Relaxed structures: GaBSb2

The amount of Sn in GaBSb2 was varied, by putting it in place of one Ga atom in cells of 28 and 16 atoms. In each cell the atoms and the lattice relaxed.

GaBSb2 (R3m), relaxed in r2SCAN+rVV10 (VASP):
{"group": "R3m", "cell": {"a": 4.007, "c": 19.975}, "sites": [["B", "3a", 0, 0, 0.0009], ["Ga", "3a", 0, 0, 0.5013], ["Sb", "3a", 0, 0, 0.1153], ["Sb", "3a", 0, 0, 0.6325]]}

Sn substituting for Ga in GaBSb2 (R3m), 14.3% Sn, relaxed in PBEsol (VASP):
{"group": "R3", "cell": {"a": 10.607, "c": 20.184}, "sites": [["B", "3a", 0, 0, 0.4283], ["B", "9b", 0.048, 0.809, 0.0963], ["B", "9b", 0.1407, 0.4258, 0.4268], ["Ga", "9b", 0.0463, 0.8115, 0.5932], ["Ga", "9b", 0.1426, 0.4319, 0.9258], ["Sb", "3a", 0, 0, 0.3148], ["Sb", "3a", 0, 0, 0.7872], ["Sb", "9b", 0.0482, 0.8104, 0.4627], ["Sb", "9b", 0.0513, 0.7983, 0.9838], ["Sb", "9b", 0.1411, 0.428, 0.3138], ["Sb", "9b", 0.1431, 0.4285, 0.7954], ["Sn", "3a", 0, 0, 0.9262]]}

Sn substituting for Ga in GaBSb2 (R3m), 14.3% Sn, relaxed in r2SCAN+rVV10 (VASP):
{"group": "R3", "cell": {"a": 10.65, "c": 20.186}, "sites": [["B", "3a", 0, 0, 0.8567], ["B", "9b", 0.0479, 0.809, 0.5249], ["B", "9b", 0.1406, 0.4257, 0.8552], ["Ga", "9b", 0.0461, 0.8112, 0.0221], ["Ga", "9b", 0.1428, 0.4317, 0.3547], ["Sb", "3a", 0, 0, 0.216], ["Sb", "3a", 0, 0, 0.7427], ["Sb", "9b", 0.0482, 0.8104, 0.8917], ["Sb", "9b", 0.0511, 0.7986, 0.4119], ["Sb", "9b", 0.141, 0.428, 0.7417], ["Sb", "9b", 0.1431, 0.4285, 0.2244], ["Sn", "3a", 0, 0, 0.3548]]}

Sn substituting for Ga in GaBSb2 (R3m), 14.3% Sn, relaxed in LDA (CP2K):
{"group": "R3", "cell": {"a": 10.53, "c": 19.967}, "sites": [["B", "3a", 0, 0, 0.428], ["B", "9b", 0.048, 0.809, 0.096], ["B", "9b", 0.1408, 0.4261, 0.4269], ["Ga", "9b", 0.0465, 0.8117, 0.5935], ["Ga", "9b", 0.1425, 0.4317, 0.926], ["Sb", "3a", 0, 0, 0.3144], ["Sb", "3a", 0, 0, 0.7882], ["Sb", "9b", 0.0481, 0.8104, 0.4628], ["Sb", "9b", 0.051, 0.7989, 0.9832], ["Sb", "9b", 0.1414, 0.428, 0.3137], ["Sb", "9b", 0.1431, 0.4286, 0.7955], ["Sn", "3a", 0, 0, 0.9271]]}

Sn substituting for Ga in GaBSb2 (R3m), 25% Sn, relaxed in PBEsol (VASP):
{"group": "R3m", "cell": {"a": 8.028, "c": 20.428}, "sites": [["B", "3a", 0, 0, 0.5001], ["B", "9b", 0.0032, 0.5016, 0.5003], ["Ga", "9b", 0.1698, 0.3395, 0.3362], ["Sb", "3a", 0, 0, 0.1408], ["Sb", "3a", 0, 0, 0.6124], ["Sb", "9b", 0.1668, 0.3335, 0.4662], ["Sb", "9b", 0.1756, 0.3513, 0.945], ["Sn", "3a", 0, 0, 0.0035]]}

Sn substituting for Ga in GaBSb2 (R3m), 25% Sn, relaxed in r2SCAN+rVV10 (VASP):
{"group": "R3m", "cell": {"a": 8.072, "c": 20.396}, "sites": [["B", "3a", 0, 0, 0.5001], ["B", "9b", 0.0033, 0.5016, 0.5002], ["Ga", "9b", 0.1695, 0.3389, 0.3358], ["Sb", "3a", 0, 0, 0.1406], ["Sb", "3a", 0, 0, 0.6132], ["Sb", "9b", 0.1668, 0.3336, 0.4658], ["Sb", "9b", 0.1751, 0.3503, 0.9456], ["Sn", "3a", 0, 0, 0.0034]]}

Sn substituting for Ga in GaBSb2 (R3m), 25% Sn, relaxed in LDA (CP2K):
{"group": "R3m", "cell": {"a": 7.969, "c": 20.186}, "sites": [["B", "3a", 0, 0, 0.5004], ["B", "9b", 0.0028, 0.5014, 0.5005], ["Ga", "9b", 0.1697, 0.3393, 0.3361], ["Sb", "3a", 0, 0, 0.1397], ["Sb", "3a", 0, 0, 0.6129], ["Sb", "9b", 0.1667, 0.3335, 0.4662], ["Sb", "9b", 0.1752, 0.3503, 0.9455], ["Sn", "3a", 0, 0, 0.0023]]}
